Relaxed structures: Ag2Cu3

Films of Ag2Cu3 with (100) faces were cut to different thicknesses. Each has the bulk's composition, and bare surfaces. The in-plane lattice was held at the bulk's, and all atoms relaxed.

Ag2Cu3 (P4/mmm), relaxed in PBEsol:
{"group": "P4/mmm", "cell": {"a": 2.787, "c": 17.375}, "sites": [["Ag", "2g", 0, 0, 0.396], ["Ag", "2h", 0.5, 0.5, 0.2744], ["Cu", "1a", 0, 0, 0], ["Cu", "1d", 0.5, 0.5, 0.5], ["Cu", "2g", 0, 0, 0.1701], ["Cu", "2h", 0.5, 0.5, 0.0851]]}

The (100) surface of Ag2Cu3 (P4/mmm), 4.2 Å film, relaxed in r2SCAN:
15
Lattice="2.8256 0 0 0 17.2995 0 0 0 15.777" pbc="T T F"
Cu 0 0 6.387
Ag 0 6.857 6.497
Ag 0 10.442 6.497
Cu 0 2.794 6.643
Cu 0 14.505 6.643
Cu 1.413 1.279 7.889
Ag 1.413 4.717 7.889
Cu 1.413 8.65 7.889
Ag 1.413 12.583 7.889
Cu 1.413 16.021 7.889
Cu 0 2.794 9.134
Cu 0 14.505 9.134
Ag 0 6.857 9.28
Ag 0 10.442 9.28
Cu 0 0 9.39

The (100) surface of Ag2Cu3 (P4/mmm), 4.2 Å film, relaxed in PBEsol:
15
Lattice="2.7868 0 0 0 17.3779 0 0 0 15.777" pbc="T T F"
Cu 0 0 6.378
Ag 0 6.881 6.521
Ag 0 10.497 6.521
Cu 0 2.822 6.658
Cu 0 14.556 6.658
Cu 1.393 1.277 7.889
Ag 1.393 4.75 7.889
Cu 1.393 8.689 7.889
Ag 1.393 12.628 7.889
Cu 1.393 16.101 7.889
Cu 0 2.822 9.119
Cu 0 14.556 9.119
Ag 0 6.881 9.256
Ag 0 10.497 9.256
Cu 0 0 9.399

The (100) surface of Ag2Cu3 (P4/mmm), 6.9 Å film, relaxed in r2SCAN:
25
Lattice="2.8256 0 0 0 17.2995 0 0 0 18.5541" pbc="T T F"
Ag 0 7.112 6.449
Ag 0 10.187 6.449
Cu 0 2.782 6.558
Cu 0 14.518 6.558
Cu 0 0 6.72
Ag 1.413 4.797 7.533
Ag 1.413 12.503 7.533
Cu 1.413 1.558 8.02
Cu 1.413 15.742 8.02
Cu 1.413 8.65 8.062
Cu 0 0 9.277
Cu 0 3.229 9.277
Ag 0 6.643 9.277
Ag 0 10.656 9.277
Cu 0 14.07 9.277
Cu 1.413 1.558 10.534
Cu 1.413 8.65 10.492
Cu 1.413 15.742 10.534
Ag 1.413 4.797 11.021
Ag 1.413 12.503 11.021
Cu 0 0 11.834
Cu 0 2.782 11.996
Cu 0 14.518 11.996
Ag 0 7.112 12.105
Ag 0 10.187 12.105

The (100) surface of Ag2Cu3 (P4/mmm), 6.9 Å film, relaxed in PBEsol:
25
Lattice="2.7868 0 0 0 17.3779 0 0 0 18.5541" pbc="T T F"
Ag 0 7.145 6.474
Ag 0 10.233 6.474
Cu 0 2.875 6.621
Cu 0 14.503 6.621
Cu 0 0 6.745
Ag 1.393 4.876 7.595
Ag 1.393 12.502 7.595
Cu 1.393 1.573 8.03
Cu 1.393 15.805 8.03
Cu 1.393 8.689 8.061
Cu 0 0 9.277
Cu 0 3.262 9.277
Ag 0 6.724 9.277
Ag 0 10.654 9.277
Cu 0 14.115 9.277
Cu 1.393 1.573 10.524
Cu 1.393 8.689 10.493
Cu 1.393 15.805 10.524
Ag 1.393 4.876 10.959
Ag 1.393 12.502 10.959
Cu 0 0 11.81
Cu 0 2.875 11.933
Cu 0 14.503 11.933
Ag 0 7.145 12.08
Ag 0 10.233 12.08

The (100) surface of Ag2Cu3 (P4/mmm), 9.7 Å film, relaxed in r2SCAN:
35
Lattice="2.8256 0 0 0 17.2995 0 0 0 21.3311" pbc="T T F"
Cu 0 0 6.477
Ag 0 7.129 6.469
Ag 0 10.17 6.469
Cu 0 2.674 6.58
Cu 0 14.626 6.58
Ag 1.413 4.778 7.493
Ag 1.413 12.521 7.493
Cu 1.413 1.317 7.976
Cu 1.413 15.983 7.976
Cu 1.413 8.65 8.121
Cu 0 3.029 9.079
Cu 0 14.27 9.079
Ag 0 6.699 9.271
Ag 0 10.6 9.271
Cu 0 0 9.467
Cu 1.413 1.71 10.666
Ag 1.413 4.615 10.666
Cu 1.413 8.65 10.666
Ag 1.413 12.684 10.666
Cu 1.413 15.59 10.666
Cu 0 0 11.864
Ag 0 6.699 12.06
Ag 0 10.6 12.06
Cu 0 3.029 12.252
Cu 0 14.27 12.252
Cu 1.413 8.65 13.21
Cu 1.413 1.317 13.355
Cu 1.413 15.983 13.355
Ag 1.413 4.778 13.838
Ag 1.413 12.521 13.838
Cu 0 2.674 14.751
Cu 0 14.626 14.751
Cu 0 0 14.854
Ag 0 7.129 14.862
Ag 0 10.17 14.862

The (100) surface of Ag2Cu3 (P4/mmm), 9.7 Å film, relaxed in PBEsol:
35
Lattice="2.7868 0 0 0 17.3779 0 0 0 21.3311" pbc="T T F"
Ag 0 7.164 6.509
Ag 0 10.214 6.509
Cu 0 0 6.589
Cu 0 2.74 6.649
Cu 0 14.638 6.649
Ag 1.393 4.844 7.554
Ag 1.393 12.534 7.554
Cu 1.393 1.367 8.043
Cu 1.393 16.011 8.043
Cu 1.393 8.689 8.137
Cu 0 3.102 9.126
Cu 0 14.276 9.126
Ag 0 6.756 9.283
Ag 0 10.622 9.283
Cu 0 0 9.477
Cu 1.393 1.727 10.666
Ag 1.393 4.706 10.666
Cu 1.393 8.689 10.666
Ag 1.393 12.672 10.666
Cu 1.393 15.651 10.666
Cu 0 0 11.854
Ag 0 6.756 12.048
Ag 0 10.622 12.048
Cu 0 3.102 12.205
Cu 0 14.276 12.205
Cu 1.393 8.689 13.195
Cu 1.393 1.367 13.288
Cu 1.393 16.011 13.288
Ag 1.393 4.844 13.777
Ag 1.393 12.534 13.777
Cu 0 0 14.742
Cu 0 2.74 14.682
Cu 0 14.638 14.682
Ag 0 7.164 14.822
Ag 0 10.214 14.822
